Magnetic moments of Na4Fe3ZnF12 (Im-3m)

The starting structure is that of K4MgCu3F12 (Im-3m), with Cu replaced by Fe, K replaced by Na, and Mg replaced by Zn.

VASP relaxed the atoms and the lattice in PBE+U, with PBE PAW potentials (F, Na_pv, Fe_pv, Zn), a 520 eV cutoff, Gaussian smearing of 0.05 eV, U = 5.3 eV on Fe d and 4×4×4 k-points along the computed cell's own vectors. r2SCAN was run once at that geometry, with no U, from the same starting spins. The spins are collinear and spin–orbit coupling is left out, so no moment has an orbital part. An atom's moment is the part within a sphere round it, so the atoms' moments needn't add up to the cell's. In a test, such moments on V to Ni lay typically 0.2 to 0.4 μB from measured ordered moments. In a test, a search of spin orders like the one below ended with antiparallel spins for three in four known antiferromagnets, and with parallel ones for seven in eight ferromagnets.

Computing times, on virtual CPUs of a shared server
Method | k-points | Work | Runs | Total CPU time
PBE+U (VASP) | 4×4×4 | 1 cell of 20 atoms, relaxed | 3 | 65 min
r2SCAN (VASP) | 4×4×4 | 1 cell of 20 atoms, fixed geometry | 1 | 33 min
A total includes any relaxation, mostly from another method's geometry, and further runs for band edges, spin states, other properties or references, whose cells and meshes can differ.

A machine-learned potential finds that the relaxed structure, once disturbed, distorts and gains about 65 meV per atom or more. The PBE+U formation energy is against the pure elements, each relaxed by the same method but with no U on Fe. It includes the fitted corrections of Wang et al. (2021) that the Materials Project uses: −0.462 eV for each F and −2.256 eV for each Fe. In a test on known compounds, such values lay typically 0.05 eV per atom from measured enthalpies, and over 0.18 in one case of ten. It doesn't show whether the crystal is stable against other compounds.

The crystal is cubic (Im-3m). Its 20-atom cell in extended XYZ format, in Å:
20
Lattice="-4.1057 4.1057 4.1057 4.1057 -4.1057 4.1057 4.1057 4.1057 -4.1057" pbc="T T T"
F 4.106 2.053 0
F 0 0 2.044
F 6.168 0 0
F 2.044 0 0
F 0 2.044 0
F 0 0 6.168
F 0 6.168 0
F 0 2.053 4.106
F 2.053 0 4.106
F 2.053 4.106 0
F 0 4.106 2.053
F 4.106 0 2.053
Na 2.053 2.053 2.053
Na 2.053 -2.053 2.053
Na -2.053 2.053 2.053
Na 2.053 2.053 -2.053
Fe 0 0 4.106
Fe 4.106 0 0
Fe 0 4.106 0
Zn 0 0 0

Spin moments in μB, in the same order of atoms:
PBE+U: 0.04 0.02 0.02 0.02 0.02 0.02 0.02 0.04 0.04 0.04 0.04 0.04 0.00 0.00 0.00 0.00 3.78 3.78 3.78 0.02
r2SCAN: 0.06 0.04 0.04 0.04 0.04 0.04 0.04 0.06 0.06 0.06 0.06 0.06 0.00 0.00 0.00 0.00 3.70 3.70 3.70 0.03

Property | Method and value
Net spin moment of the 20-atom cell | PBE+U gives 12.00 μB, r2SCAN gives 12.00 μB
Formation energy | PBE+U gives −2.681 eV/atom
Volume | PBE+U gives 13.84 Å³ per atom

In PBE+U the state given has parallel spins, and a gap at the computed k-points. Its spins started with sizes of 5 μB on Fe. The crystal was first relaxed from a start with parallel spins, and one other pattern of signs was then tried at that geometry. The first state is the one given. The other had antiparallel spins that don't cancel, with a net moment of 3.99 μB for this cell, and lay 374 meV per atom of Fe above it. An order that wasn't tried may lie lower. The relaxation kept the symmetry of the atoms and their starting spins. Any distortions of under 0.02 Å were then averaged out.